Relaxed structures: Zn2SSe

One point defect at a time was put into Zn2SSe: S vacancy (site 1 of 2); S-on-Se antisite (site 2 of 2). The perfect cell has 32 atoms. Its lattice was held, and the atoms relaxed.

A neutral S vacancy (site 1 of 2) in Zn2SSe (P3m1), 32-atom cell, relaxed in PBE:
31
Lattice="7.8975 0 0 -3.9488 6.8395 0 0 0 12.9355" pbc="T T T"
Zn 4.006 2.311 0.135
Zn 2 5.712 0.121
Zn 0.072 2.293 0.197
Zn -1.926 5.753 0.197
S 4.082 2.355 2.465
S 2.022 5.725 2.472
S 0.161 2.283 2.568
S -1.89 5.835 2.568
Zn 6.036 1.183 3.181
Zn 0.022 4.571 3.178
Zn 4.045 4.633 3.181
Zn 2.214 1.277 3.679
S 5.853 1.107 5.549
S 3.887 4.513 5.549
S 0.003 4.56 5.594
Zn 3.426 1.976 5.849
Zn -0.401 2.426 6.447
Zn -2.047 5.277 6.447
Zn 2.023 5.726 6.357
Se 3.899 2.249 8.598
Se -0.016 2.265 8.831
Se -1.993 5.691 8.831
Se 1.945 5.681 8.819
Zn 3.945 0.068 9.679
Zn 2.033 3.38 9.679
Zn 5.829 3.364 9.697
Zn 3.905 6.812 9.718
Se 0.038 0.02 12.192
Se 3.981 0.034 12.156
Se 2.021 3.428 12.156
Se -1.909 3.456 12.19

A neutral S-on-Se antisite (site 2 of 2) in Zn2SSe (P3m1), 32-atom cell, relaxed in PBE:
{"group": "P3m1", "cell": {"a": 7.898, "c": 12.935}, "sites": [["S", "1a", 0, 0, 0.1932], ["S", "1a", 0, 0, 0.6821], ["S", "1c", "2/3", "1/3", 0.4331], ["S", "3d", 0.0003, 0.5001, 0.1926], ["S", "3d", 0.1657, 0.3315, 0.4347], ["Se", "1b", "1/3", "2/3", 0.9411], ["Se", "3d", 0.3321, 0.166, 0.9402], ["Se", "3d", 0.5005, 0.001, 0.6816], ["Zn", "1a", 0, 0, 0.0114], ["Zn", "1a", 0, 0, 0.4967], ["Zn", "1b", "1/3", "2/3", 0.7492], ["Zn", "1c", "2/3", "1/3", 0.2501], ["Zn", "3d", 0.0003, 0.5001, 0.4899], ["Zn", "3d", 0.1664, 0.3327, 0.251], ["Zn", "3d", 0.3234, 0.1617, 0.7477], ["Zn", "3d", 0.5001, 0.0002, 0.0099]]}
